Relaxed structures: Ba2SrZn

Films of Ba2SrZn with (110) faces were cut to different thicknesses. Each has the bulk's composition, and bare surfaces. The in-plane lattice was held at the bulk's, and all atoms relaxed.

Ba2SrZn (P4mm), relaxed in r2SCAN (VASP):
{"group": "P4mm", "cell": {"a": 4.103, "c": 11.07}, "sites": [["Ba", "1a", 0, 0, 0.9939], ["Ba", "1b", 0.5, 0.5, 0.3358], ["Sr", "1a", 0, 0, 0.6531], ["Zn", "1b", 0.5, 0.5, 0.8122]]}

The (110) surface of Ba2SrZn (P4mm), 5.7 Å film, relaxed in r2SCAN (VASP):
8
Lattice="11.0689 0 0 0 5.8032 0 0 0 15.8465" pbc="T T F"
Ba 7.397 0 6.298
Ba 11.031 2.902 6.375
Sr 3.978 2.902 6.51
Zn 2.001 0 6.859
Zn 2.001 2.902 8.988
Sr 3.978 0 9.337
Ba 11.031 0 9.472
Ba 7.397 2.902 9.549

The (110) surface of Ba2SrZn (P4mm), 5.7 Å film, relaxed in PBEsol (VASP):
8
Lattice="10.4982 0 0 0 5.697 0 0 0 15.8465" pbc="T T F"
Ba 7.039 0 6.345
Ba 10.406 2.848 6.391
Sr 3.826 2.848 6.513
Zn 1.877 0 6.898
Zn 1.877 2.848 8.949
Sr 3.826 0 9.334
Ba 10.406 0 9.455
Ba 7.039 2.848 9.501

The (110) surface of Ba2SrZn (P4mm), 8.5 Å film, relaxed in r2SCAN (VASP):
12
Lattice="11.0689 0 0 0 5.8032 0 0 0 18.693" pbc="T T F"
Ba 7.328 0 6.177
Ba 0.059 2.902 6.403
Zn 2.067 0 6.717
Sr 3.919 2.902 6.654
Sr 3.905 0 9.346
Ba 11.02 0 9.346
Zn 1.94 2.902 9.346
Ba 7.471 2.902 9.346
Zn 2.067 0 11.976
Sr 3.919 2.902 12.039
Ba 0.059 2.902 12.29
Ba 7.328 0 12.516

The (110) surface of Ba2SrZn (P4mm), 8.5 Å film, relaxed in PBEsol (VASP):
12
Lattice="10.4982 0 0 0 5.697 0 0 0 18.693" pbc="T T F"
Ba 6.982 0 6.266
Ba -0.001 2.848 6.463
Sr 3.761 2.848 6.672
Zn 1.943 0 6.762
Sr 3.757 0 9.346
Ba 10.383 0 9.346
Zn 1.84 2.848 9.346
Ba 7.098 2.848 9.346
Zn 1.943 0 11.93
Sr 3.761 2.848 12.021
Ba -0.001 2.848 12.23
Ba 6.982 0 12.427

The (110) surface of Ba2SrZn (P4mm), 11.4 Å film, relaxed in r2SCAN (VASP):
16
Lattice="11.0689 0 0 0 5.8032 0 0 0 21.5395" pbc="T T F"
Ba 7.334 0 6.107
Ba 0.062 2.902 6.348
Sr 3.922 2.902 6.576
Zn 2.076 0 6.693
Zn 2.001 2.902 9.207
Ba 0.012 0 9.342
Ba 7.401 2.902 9.256
Sr 3.868 0 9.394
Sr 3.868 2.902 12.146
Ba 0.012 2.902 12.198
Zn 2.001 0 12.333
Ba 7.401 0 12.284
Zn 2.076 2.902 14.847
Sr 3.922 0 14.964
Ba 0.062 0 15.191
Ba 7.334 2.902 15.433

The (110) surface of Ba2SrZn (P4mm), 11.4 Å film, relaxed in PBEsol (VASP):
16
Lattice="10.4982 0 0 0 5.697 0 0 0 21.5395" pbc="T T F"
Ba 6.989 0 6.236
Ba 10.496 2.848 6.437
Sr 3.767 2.848 6.619
Zn 1.954 0 6.773
Zn 1.89 2.848 9.227
Ba 7.036 2.848 9.297
Sr 3.717 0 9.41
Ba 10.447 0 9.377
Sr 3.717 2.848 12.13
Ba 7.036 0 12.243
Ba 10.447 2.848 12.163
Zn 1.89 0 12.312
Zn 1.954 2.848 14.767
Sr 3.767 0 14.92
Ba 10.496 0 15.103
Ba 6.989 2.848 15.303
